Relaxed structures: Ge8SSe3Te4

In Ge8SSe3Te4, one Te atom in 8 (site 4 of 4) was replaced by P, As or Bi. All runs used one cell of 32 atoms, in which the atoms and the lattice relaxed.

Ge8SSe3Te4 (Pm), relaxed in r2SCAN+rVV10 (our DFT code):
{"group": "Pm", "cell": {"a": 8.401, "b": 4.05, "c": 11.757, "beta": 91.77}, "sites": [["Ge", "1a", 0.373, 0, 0.8553], ["Ge", "1a", 0.3797, 0, 0.3709], ["Ge", "1a", 0.8651, 0, 0.3519], ["Ge", "1a", 0.8915, 0, 0.8711], ["Ge", "1b", 0.0987, 0.5, 0.6156], ["Ge", "1b", 0.1529, 0.5, 0.0973], ["Ge", "1b", 0.5796, 0.5, 0.6133], ["Ge", "1b", 0.6738, 0.5, 0.1282], ["S", "1a", 0.8558, 0, 0.1484], ["Se", "1a", 0.3738, 0, 0.6361], ["Se", "1b", 0.1692, 0.5, 0.8763], ["Se", "1b", 0.584, 0.5, 0.3944], ["Te", "1a", 0.3773, 0, 0.1336], ["Te", "1a", 0.8692, 0, 0.6378], ["Te", "1b", 0.0948, 0.5, 0.3775], ["Te", "1b", 0.6616, 0.5, 0.8922]]}

Ge8SSe3Te4 (Pm), relaxed in rVV10 (our DFT code):
{"group": "Pm", "cell": {"a": 8.545, "b": 4.149, "c": 12.058, "beta": 91.1}, "sites": [["Ge", "1a", 0.3673, 0, 0.8559], ["Ge", "1a", 0.3836, 0, 0.3701], ["Ge", "1a", 0.8669, 0, 0.3493], ["Ge", "1a", 0.8879, 0, 0.8698], ["Ge", "1b", 0.1005, 0.5, 0.6157], ["Ge", "1b", 0.1506, 0.5, 0.1024], ["Ge", "1b", 0.5808, 0.5, 0.6115], ["Ge", "1b", 0.6773, 0.5, 0.1262], ["S", "1a", 0.8644, 0, 0.145], ["Se", "1a", 0.3714, 0, 0.6368], ["Se", "1b", 0.1591, 0.5, 0.8811], ["Se", "1b", 0.5903, 0.5, 0.3927], ["Te", "1a", 0.3787, 0, 0.1345], ["Te", "1a", 0.8682, 0, 0.6374], ["Te", "1b", 0.0979, 0.5, 0.3792], ["Te", "1b", 0.6551, 0.5, 0.892]]}

Ge8SSe3Te4 (Pm), relaxed in LDA (CP2K):
{"group": "Pm", "cell": {"a": 8.181, "b": 4.004, "c": 11.468, "beta": 92.79}, "sites": [["Ge", "1a", 0.3797, 0, 0.8628], ["Ge", "1a", 0.397, 0, 0.3745], ["Ge", "1a", 0.8737, 0, 0.3541], ["Ge", "1a", 0.9017, 0, 0.8734], ["Ge", "1b", 0.1262, 0.5, 0.1116], ["Ge", "1b", 0.15, 0.5, 0.6238], ["Ge", "1b", 0.6285, 0.5, 0.6133], ["Ge", "1b", 0.6607, 0.5, 0.1273], ["S", "1a", 0.8521, 0, 0.138], ["Se", "1a", 0.3595, 0, 0.6329], ["Se", "1b", 0.1124, 0.5, 0.8814], ["Se", "1b", 0.6068, 0.5, 0.3842], ["Te", "1a", 0.3617, 0, 0.1302], ["Te", "1a", 0.8636, 0, 0.6309], ["Te", "1b", 0.1102, 0.5, 0.3785], ["Te", "1b", 0.6163, 0.5, 0.8832]]}

P substituting for Te (site 4 of 4) in Ge8SSe3Te4 (Pm), 1 in 8, relaxed in r2SCAN+rVV10 (our DFT code):
32
Lattice="0 -7.9518 0 8.3457 0 -0.1019 -0.1546 3.9759 11.6587" pbc="T T T"
Ge 1.259 -1.988 1.174
Ge 1.251 -5.964 1.3
Ge 5.656 -5.964 1.422
Te 3.17 -3.968 1.549
Ge 5.699 -1.988 1.496
Te 3.17 -0.008 1.549
S 7.243 -4.021 1.607
S 7.243 0.045 1.607
Ge 7.377 -4.187 4.034
Ge 7.377 0.212 4.034
Ge 3.047 -4.011 4.318
Ge 3.047 0.035 4.318
P 0.717 -5.964 4.362
Te 0.774 -1.988 4.403
Se 4.76 -1.988 4.549
Se 4.86 -5.964 4.551
Ge 0.705 1.988 6.821
Ge 4.725 -1.988 7.068
Ge 4.739 1.988 7.096
Ge 0.712 -1.988 7.169
Te 7.096 -3.979 7.276
Te 7.096 0.003 7.276
Se 2.947 -3.982 7.386
Se 2.947 0.006 7.386
Ge 2.925 -3.971 9.962
Ge 7.288 -3.991 10.02
Ge 2.925 -0.005 9.962
Ge 7.288 0.015 10.02
Se 1.189 1.988 10.221
Se 1.169 -1.988 10.285
Te 5.332 -1.988 10.318
Te 5.323 1.988 10.371

P substituting for Te (site 4 of 4) in Ge8SSe3Te4 (Pm), 1 in 8, relaxed in rVV10 (our DFT code):
32
Lattice="0 -8.149 0 8.5417 0 -0.0581 -0.0932 4.0745 11.9782" pbc="T T T"
Ge 1.293 -2.037 1.245
Ge 1.288 -6.112 1.376
Ge 5.817 -6.112 1.478
Te 3.259 -4.068 1.609
Ge 5.867 -2.037 1.564
Te 3.259 -0.006 1.609
S 7.455 -4.111 1.672
S 7.455 0.037 1.672
Ge 7.565 -4.293 4.17
Ge 7.565 0.219 4.17
Ge 3.181 -4.09 4.436
Ge 3.181 0.016 4.436
P 0.726 -6.112 4.478
Te 0.801 -2.037 4.553
Se 5.02 -6.112 4.682
Se 4.936 -2.037 4.668
Ge 0.759 2.037 6.981
Ge 4.881 -2.037 7.264
Ge 4.879 2.037 7.301
Ge 0.774 -2.037 7.378
Te 7.315 -4.079 7.534
Te 7.315 0.004 7.534
Se 3.048 -4.084 7.609
Se 3.048 0.009 7.609
Ge 3.015 -4.067 10.251
Ge 7.499 -4.093 10.342
Ge 3.015 -0.007 10.251
Ge 7.499 0.018 10.342
Se 1.225 -2.037 10.608
Te 5.505 -2.037 10.642
Se 1.241 2.037 10.552
Te 5.495 2.037 10.704

P substituting for Te (site 4 of 4) in Ge8SSe3Te4 (Pm), 1 in 8, relaxed in LDA (CP2K):
32
Lattice="0 -7.9069 0 8.1316 0 -0.2194 -0.3186 3.9534 11.3531" pbc="T T T"
Ge 0.971 -1.977 1.221
Ge 5.322 -5.93 1.301
S 6.928 -3.986 1.392
Te 2.909 -3.947 1.403
Ge 5.372 -1.977 1.383
Te 2.909 -0.006 1.403
S 6.928 0.032 1.392
Ge 0.992 -5.93 1.458
Ge 7.188 -4.162 3.874
Ge 7.188 0.208 3.874
P 0.776 -5.93 4.198
Se 4.828 -5.93 4.235
Ge 3.049 -3.974 4.174
Se 4.773 -1.977 4.219
Ge 3.049 0.02 4.174
Te 0.791 -1.977 4.291
Ge 0.949 1.977 6.671
Ge 4.873 -1.977 6.771
Ge 4.878 1.977 6.837
Te 6.817 -3.949 6.968
Te 6.817 -0.004 6.968
Se 2.711 -3.975 7.07
Ge 0.989 -1.977 7.059
Se 2.711 0.022 7.07
Ge 2.769 -3.97 9.703
Ge 7.038 -3.939 9.741
Ge 2.769 0.017 9.703
Ge 7.038 -0.014 9.741
Te 4.709 -1.977 9.883
Te 4.726 1.977 9.916
Se 0.623 1.977 9.978
Se 0.618 -1.977 10.068

As substituting for Te (site 4 of 4) in Ge8SSe3Te4 (Pm), 1 in 8, relaxed in r2SCAN+rVV10 (our DFT code):
32
Lattice="0 -7.9711 0 8.3547 0 -0.1093 -0.1654 3.9856 11.681" pbc="T T T"
Ge 1.263 -1.993 1.169
Ge 1.256 -5.978 1.273
Ge 5.656 -5.978 1.421
Te 3.167 -3.981 1.543
Ge 5.685 -1.993 1.478
Te 3.167 -0.004 1.543
S 7.227 -4.013 1.606
S 7.227 0.027 1.606
Ge 7.346 -4.145 4.023
Ge 7.346 0.16 4.023
Ge 3.055 -4.023 4.317
Ge 3.055 0.038 4.317
As 0.766 -5.978 4.363
Te 0.764 -1.993 4.412
Se 4.854 -5.978 4.557
Se 4.784 -1.993 4.554
Ge 0.709 1.993 6.922
Ge 4.732 -1.993 7.072
Ge 4.73 1.993 7.107
Ge 0.702 -1.993 7.186
Te 7.103 -3.988 7.3
Te 7.103 0.003 7.3
Se 2.949 -3.994 7.394
Se 2.949 0.008 7.394
Ge 2.923 -3.982 9.974
Ge 7.285 -3.996 10.041
Ge 2.923 -0.004 9.974
Ge 7.285 0.011 10.041
Se 1.189 1.993 10.241
Se 1.171 -1.993 10.284
Te 5.333 -1.993 10.339
Te 5.323 1.993 10.376

As substituting for Te (site 4 of 4) in Ge8SSe3Te4 (Pm), 1 in 8, relaxed in rVV10 (our DFT code):
32
Lattice="0 -8.1698 0 8.5489 0 -0.0648 -0.1028 4.0849 12.0089" pbc="T T T"
Ge 1.295 -2.042 1.241
Ge 1.294 -6.127 1.342
Ge 5.815 -6.127 1.479
Ge 5.85 -2.042 1.542
Te 3.257 -4.082 1.606
Te 3.257 -0.003 1.606
S 7.441 -4.103 1.671
S 7.441 0.019 1.671
Ge 7.53 -4.242 4.155
Ge 7.53 0.157 4.155
Ge 3.183 -4.117 4.436
Ge 3.183 0.032 4.436
As 0.787 -6.127 4.493
Te 0.787 -2.042 4.563
Se 5.015 -6.127 4.691
Se 4.952 -2.042 4.68
Ge 0.765 2.042 7.109
Ge 4.885 -2.042 7.273
Ge 4.874 2.042 7.314
Ge 0.766 -2.042 7.396
Se 3.051 -4.096 7.627
Te 7.32 -4.089 7.565
Se 3.051 0.011 7.627
Te 7.32 0.004 7.565
Ge 3.015 -4.081 10.27
Ge 3.015 -0.004 10.27
Ge 7.496 -4.097 10.368
Ge 7.496 0.012 10.368
Se 1.226 -2.042 10.615
Se 1.24 2.042 10.582
Te 5.504 -2.042 10.674
Te 5.495 2.042 10.715

As substituting for Te (site 4 of 4) in Ge8SSe3Te4 (Pm), 1 in 8, relaxed in LDA (CP2K):
32
Lattice="0 -7.9221 0 8.1437 0 -0.2244 -0.3261 3.961 11.3871" pbc="T T T"
Ge 0.976 -1.981 1.224
Ge 5.329 -5.942 1.304
Ge 0.993 -5.942 1.397
Te 2.913 -3.954 1.406
S 6.926 -3.988 1.396
Ge 5.366 -1.981 1.369
Te 2.913 -0.007 1.406
S 6.926 0.027 1.396
Ge 7.155 -4.123 3.867
Ge 7.155 0.162 3.867
As 0.813 -5.942 4.221
Se 4.825 -5.942 4.245
Ge 3.051 -3.985 4.178
Se 4.787 -1.981 4.233
Ge 3.051 0.024 4.178
Te 0.78 -1.981 4.299
Ge 4.881 -1.981 6.789
Ge 0.962 1.981 6.784
Ge 4.89 1.981 6.847
Te 6.823 -3.957 6.992
Te 6.823 -0.004 6.992
Se 2.713 -3.979 7.11
Ge 0.99 -1.981 7.074
Se 2.713 0.018 7.11
Ge 2.776 -3.973 9.73
Ge 2.776 0.012 9.73
Ge 7.045 -3.951 9.756
Ge 7.045 -0.01 9.756
Te 4.716 -1.981 9.917
Te 4.731 1.981 9.946
Se 0.619 1.981 10.009
Se 0.618 -1.981 10.076

Bi substituting for Te (site 4 of 4) in Ge8SSe3Te4 (Pm), 1 in 8, relaxed in r2SCAN+rVV10 (our DFT code):
32
Lattice="0 -8.0518 0 8.4055 0 -0.1202 -0.1814 4.0259 11.7716" pbc="T T T"
Ge 1.275 -6.039 1.18
Ge 1.281 -2.013 1.152
Ge 5.654 -6.039 1.426
Ge 5.644 -2.013 1.418
Te 3.165 -4.033 1.533
Te 3.165 0.007 1.533
S 7.174 -3.995 1.618
S 7.174 -0.031 1.618
Ge 7.218 -4.022 4.006
Ge 7.218 -0.004 4.006
Ge 3.101 -4.059 4.312
Ge 3.101 0.033 4.312
Bi 0.762 -6.039 4.396
Te 0.691 -2.013 4.435
Se 4.841 -6.039 4.574
Se 4.854 -2.013 4.572
Ge 4.777 -2.013 7.132
Ge 0.703 -2.013 7.24
Ge 0.717 2.013 7.213
Ge 4.749 2.013 7.156
Te 7.194 -4.03 7.415
Te 7.194 0.004 7.415
Se 3.024 -4.03 7.458
Se 3.024 0.005 7.458
Ge 2.967 -4.023 10.035
Ge 2.967 -0.003 10.035
Ge 7.338 -4.026 10.151
Ge 7.338 0 10.151
Se 1.243 -2.013 10.299
Se 1.244 2.013 10.327
Te 5.395 -2.013 10.431
Te 5.392 2.013 10.418

Bi substituting for Te (site 4 of 4) in Ge8SSe3Te4 (Pm), 1 in 8, relaxed in rVV10 (our DFT code):
32
Lattice="0 -8.2802 0 8.5318 0 -0.0694 -0.1081 4.1401 12.1119" pbc="T T T"
Ge 1.276 -2.07 1.236
Ge 1.27 -6.21 1.25
Ge 5.756 -6.21 1.474
Ge 5.752 -2.07 1.46
Te 3.22 -4.152 1.604
Te 3.22 0.012 1.604
S 7.341 -4.107 1.69
S 7.341 -0.034 1.69
Ge 7.323 -4.113 4.135
Ge 7.323 -0.027 4.135
Ge 3.192 -4.196 4.43
Ge 3.192 0.056 4.43
Bi 0.796 -6.21 4.586
Te 0.731 -2.07 4.586
Se 4.978 -6.21 4.712
Se 4.994 -2.07 4.693
Ge 4.908 -2.07 7.352
Ge 4.888 2.07 7.371
Ge 0.79 -2.07 7.452
Ge 0.804 2.07 7.472
Se 3.132 -4.137 7.707
Te 7.369 -4.144 7.691
Se 3.132 -0.003 7.707
Te 7.369 0.004 7.691
Ge 3.05 -4.132 10.347
Ge 3.05 -0.009 10.347
Ge 7.502 -4.141 10.486
Ge 7.502 0.001 10.486
Se 1.279 -2.07 10.649
Se 1.277 2.07 10.693
Te 5.512 2.07 10.748
Te 5.511 -2.07 10.768

Bi substituting for Te (site 4 of 4) in Ge8SSe3Te4 (Pm), 1 in 8, relaxed in LDA (CP2K):
32
Lattice="0 -7.9804 0 8.2026 0 -0.2609 -0.3783 3.9902 11.4739" pbc="T T T"
Ge 0.995 -1.995 1.248
Ge 1.018 -5.985 1.271
Ge 5.374 -5.985 1.282
Ge 5.375 -1.995 1.283
Te 2.928 -3.987 1.407
S 6.927 -3.976 1.366
Te 2.928 -0.003 1.407
S 6.927 -0.014 1.366
Ge 7.063 -4.005 3.815
Ge 7.063 0.015 3.815
Ge 3.111 -3.998 4.177
Ge 3.111 0.008 4.177
Bi 0.804 -5.985 4.296
Se 4.839 -5.985 4.254
Te 0.744 -1.995 4.319
Se 4.855 -1.995 4.253
Ge 4.912 -1.995 6.85
Ge 4.911 1.995 6.859
Te 6.83 -3.991 7.026
Te 6.83 0.001 7.026
Ge 0.975 -1.995 7.125
Ge 0.982 1.995 7.089
Se 2.69 -3.992 7.203
Se 2.69 0.002 7.203
Ge 2.782 -3.989 9.793
Ge 7.067 -3.987 9.782
Ge 2.782 -0.001 9.793
Ge 7.067 -0.003 9.782
Te 4.721 -1.995 9.979
Te 4.724 1.995 9.979
Se 0.588 -1.995 10.076
Se 0.577 1.995 10.108
